Relaxed structures: Pb3CdSn2Te6

In Pb3CdSn2Te6, every Te atom was replaced by S or Se. Each began in the structure of Pb3CdSn2Te6, and the atoms and the lattice relaxed within its symmetry.

Pb3CdSn2Te6 (Amm2), relaxed in r2SCAN (our DFT code):
{"group": "Amm2", "cell": {"a": 6.427, "b": 6.434, "c": 19.184}, "sites": [["Cd", "2b", 0.5, 0, 0.3311], ["Pb", "2a", 0, 0, 0.1675], ["Pb", "2a", 0, 0, 0.4996], ["Pb", "2b", 0.5, 0, 0.6643], ["Sn", "2a", 0, 0, 0.8339], ["Sn", "2b", 0.5, 0, 0.9944], ["Te", "2a", 0, 0, 0.3349], ["Te", "2a", 0, 0, 0.6702], ["Te", "2a", 0, 0, 0.9999], ["Te", "2b", 0.5, 0, 0.1761], ["Te", "2b", 0.5, 0, 0.4918], ["Te", "2b", 0.5, 0, 0.8362]]}

Pb3CdSn2Te6 (Amm2), relaxed in PBEsol (our DFT code):
{"group": "Amm2", "cell": {"a": 6.336, "b": 6.341, "c": 18.913}, "sites": [["Cd", "2b", 0.5, 0, 0.3314], ["Pb", "2a", 0, 0, 0.1673], ["Pb", "2a", 0, 0, 0.5005], ["Pb", "2b", 0.5, 0, 0.6649], ["Sn", "2a", 0, 0, 0.8342], ["Sn", "2b", 0.5, 0, 0.9977], ["Te", "2a", 0, 0, 0.3343], ["Te", "2a", 0, 0, 0.6695], ["Te", "2a", 0, 0, 0.9996], ["Te", "2b", 0.5, 0, 0.1734], ["Te", "2b", 0.5, 0, 0.4917], ["Te", "2b", 0.5, 0, 0.8355]]}

Pb3CdSn2Te6 (Amm2), relaxed in vdW-DF3-opt1 (Quantum ESPRESSO):
{"group": "Amm2", "cell": {"a": 6.354, "b": 6.359, "c": 18.968}, "sites": [["Cd", "2b", 0.5, 0, 0.3314], ["Pb", "2a", 0, 0, 0.1674], ["Pb", "2a", 0, 0, 0.5003], ["Pb", "2b", 0.5, 0, 0.6649], ["Sn", "2a", 0, 0, 0.8341], ["Sn", "2b", 0.5, 0, 0.9974], ["Te", "2a", 0, 0, 0.3344], ["Te", "2a", 0, 0, 0.6692], ["Te", "2a", 0, 0, 0.9999], ["Te", "2b", 0.5, 0, 0.1736], ["Te", "2b", 0.5, 0, 0.4921], ["Te", "2b", 0.5, 0, 0.8354]]}

Pb3CdSn2Te6 (Amm2), relaxed in HSE06 (our DFT code):
{"group": "Amm2", "cell": {"a": 6.414, "b": 6.422, "c": 19.133}, "sites": [["Cd", "2b", 0.5, 0, 0.3311], ["Pb", "2a", 0, 0, 0.1675], ["Pb", "2a", 0, 0, 0.4994], ["Pb", "2b", 0.5, 0, 0.6646], ["Sn", "2a", 0, 0, 0.834], ["Sn", "2b", 0.5, 0, 0.9945], ["Te", "2a", 0, 0, 0.3349], ["Te", "2a", 0, 0, 0.6701], ["Te", "2a", 0, 0, 0.9999], ["Te", "2b", 0.5, 0, 0.1762], ["Te", "2b", 0.5, 0, 0.4916], ["Te", "2b", 0.5, 0, 0.8362]]}

Pb3CdSn2Te6 (Amm2), relaxed in WC (SIESTA):
{"group": "Amm2", "cell": {"a": 6.345, "b": 6.348, "c": 18.957}, "sites": [["Cd", "2b", 0.5, 0, 0.3317], ["Pb", "2a", 0, 0, 0.1673], ["Pb", "2a", 0, 0, 0.5008], ["Pb", "2b", 0.5, 0, 0.6642], ["Sn", "2a", 0, 0, 0.8341], ["Sn", "2b", 0.5, 0, 0.9988], ["Te", "2a", 0, 0, 0.3343], ["Te", "2a", 0, 0, 0.6694], ["Te", "2a", 0, 0, 0.9994], ["Te", "2b", 0.5, 0, 0.1737], ["Te", "2b", 0.5, 0, 0.4911], ["Te", "2b", 0.5, 0, 0.8352]]}

Pb3CdSn2S6 (Amm2), unstable to distortion according to a learned potential, relaxed in PBEsol (our DFT code):
{"group": "Amm2", "cell": {"a": 5.798, "b": 5.808, "c": 17.291}, "sites": [["Cd", "2b", 0.5, 0, 0.3338], ["Pb", "2a", 0, 0, 0.1688], ["Pb", "2a", 0, 0, 0.4973], ["Pb", "2b", 0.5, 0, 0.6686], ["S", "2a", 0, 0, 0.3336], ["S", "2a", 0, 0, 0.6695], ["S", "2a", 0, 0, 0.9965], ["S", "2b", 0.5, 0, 0.1842], ["S", "2b", 0.5, 0, 0.4858], ["S", "2b", 0.5, 0, 0.8367], ["Sn", "2a", 0, 0, 0.8337], ["Sn", "2b", 0.5, 0, 0.9915]]}

Pb3CdSn2S6 (Amm2), unstable to distortion according to a learned potential, relaxed in HSE06 (our DFT code):
{"group": "Amm2", "cell": {"a": 5.871, "b": 5.879, "c": 17.588}, "sites": [["Cd", "2b", 0.5, 0, 0.3353], ["Pb", "2a", 0, 0, 0.1726], ["Pb", "2a", 0, 0, 0.4972], ["Pb", "2b", 0.5, 0, 0.6713], ["S", "2a", 0, 0, 0.3322], ["S", "2a", 0, 0, 0.6652], ["S", "2a", 0, 0, 0.9912], ["S", "2b", 0.5, 0, 0.1891], ["S", "2b", 0.5, 0, 0.4841], ["S", "2b", 0.5, 0, 0.838], ["Sn", "2a", 0, 0, 0.8356], ["Sn", "2b", 0.5, 0, 0.9882]]}

Pb3CdSn2Se6 (Amm2), relaxed in PBEsol (our DFT code):
{"group": "Amm2", "cell": {"a": 5.999, "b": 6.008, "c": 17.884}, "sites": [["Cd", "2b", 0.5, 0, 0.3327], ["Pb", "2a", 0, 0, 0.168], ["Pb", "2a", 0, 0, 0.4985], ["Pb", "2b", 0.5, 0, 0.6669], ["Se", "2a", 0, 0, 0.334], ["Se", "2a", 0, 0, 0.6696], ["Se", "2a", 0, 0, 0.9984], ["Se", "2b", 0.5, 0, 0.1792], ["Se", "2b", 0.5, 0, 0.4887], ["Se", "2b", 0.5, 0, 0.836], ["Sn", "2a", 0, 0, 0.8338], ["Sn", "2b", 0.5, 0, 0.9942]]}

Pb3CdSn2Se6 (Amm2), relaxed in vdW-DF3-opt1 (Quantum ESPRESSO):
{"group": "Amm2", "cell": {"a": 6.006, "b": 6.015, "c": 17.901}, "sites": [["Cd", "2b", 0.5, 0, 0.3327], ["Pb", "2a", 0, 0, 0.1681], ["Pb", "2a", 0, 0, 0.4985], ["Pb", "2b", 0.5, 0, 0.6668], ["Se", "2a", 0, 0, 0.334], ["Se", "2a", 0, 0, 0.6692], ["Se", "2a", 0, 0, 0.9986], ["Se", "2b", 0.5, 0, 0.1794], ["Se", "2b", 0.5, 0, 0.4889], ["Se", "2b", 0.5, 0, 0.8359], ["Sn", "2a", 0, 0, 0.8337], ["Sn", "2b", 0.5, 0, 0.9941]]}

Pb3CdSn2Se6 (Amm2), relaxed in HSE06 (our DFT code):
{"group": "Amm2", "cell": {"a": 6.074, "b": 6.085, "c": 18.112}, "sites": [["Cd", "2b", 0.5, 0, 0.3336], ["Pb", "2a", 0, 0, 0.1693], ["Pb", "2a", 0, 0, 0.4974], ["Pb", "2b", 0.5, 0, 0.6682], ["Se", "2a", 0, 0, 0.3338], ["Se", "2a", 0, 0, 0.6689], ["Se", "2a", 0, 0, 0.9972], ["Se", "2b", 0.5, 0, 0.1832], ["Se", "2b", 0.5, 0, 0.4872], ["Se", "2b", 0.5, 0, 0.8364], ["Sn", "2a", 0, 0, 0.8341], ["Sn", "2b", 0.5, 0, 0.9907]]}

Pb3CdSn2Se6 (Amm2), relaxed in WC (SIESTA):
{"group": "Amm2", "cell": {"a": 6.019, "b": 6.026, "c": 17.954}, "sites": [["Cd", "2b", 0.5, 0, 0.3326], ["Pb", "2a", 0, 0, 0.1681], ["Pb", "2a", 0, 0, 0.4987], ["Pb", "2b", 0.5, 0, 0.6665], ["Se", "2a", 0, 0, 0.3338], ["Se", "2a", 0, 0, 0.6691], ["Se", "2a", 0, 0, 0.9987], ["Se", "2b", 0.5, 0, 0.1782], ["Se", "2b", 0.5, 0, 0.489], ["Se", "2b", 0.5, 0, 0.8357], ["Sn", "2a", 0, 0, 0.8337], ["Sn", "2b", 0.5, 0, 0.9958]]}
